Sr2BiTaO6 (P4/mmm)

The starting structure is that of BaTiO3 (Pm-3m), with Ti replaced by equal parts of Bi and Ta and Ba replaced by Sr in one ordered arrangement.

How was it computed?
LDA: plane-wave DFT (VASP), gave the structure
SevenNet-0: machine-learned potential, relaxed for itself

Computing times, on virtual CPUs of a shared server
Method | k-points | One run
LDA (VASP) | 8×8×4 | 3.2 min on 1 CPU
r2SCAN (VASP) | 8×8×4 | 3.9 min on 2 CPUs
SevenNet-0 | n/a | under 1 s on 1 CPU
One run is the wall time to compute the 10-atom cell from scratch, at fixed geometry with those k-points, plus any analysis of its bands, orbitals and charges, which differs between methods.

A machine-learned potential finds that this structure, once disturbed, distorts and gains at least 189 meV per atom. The density of states is a broadened average over interpolated bands, and can be 20% or more from the value at the Fermi level itself.

Where are the atoms?
data_Sr2BiTaO6
_symmetry_space_group_name_H-M 'P4/mmm'
_symmetry_Int_Tables_number 123
_cell_length_a 4.191
_cell_length_b 4.191
_cell_length_c 8.385
_cell_angle_alpha 90
_cell_angle_beta 90
_cell_angle_gamma 90
loop_
_atom_site_label
_atom_site_fract_x
_atom_site_fract_y
_atom_site_fract_z
O1 0 0 0.2279
O2 0 0.5 0
O3 0 0.5 0.5
Sr1 0.5 0.5 0.2518
Ta1 0 0 0
Bi1 0 0 0.5

What is known of its stability?
At 0 K, local-orbital LDA in the program SIESTA finds it unstable, with imaginary vibration at the zone centre (down to 232i cm⁻¹).

What does the calculation predict?
Method | Formation energy (eV/atom) | Volume per atom (Å³) | Density of states at E_F (states/eV per atom) | Highest phonon at Γ (cm⁻¹)
LDA | −2.654 | 14.73 | 0.11 | n/a
SevenNet-0 | −2.348 | 15.56 | n/a | 731

It has no band gap in LDA, and the states at the Fermi level are mainly O p and Ta d.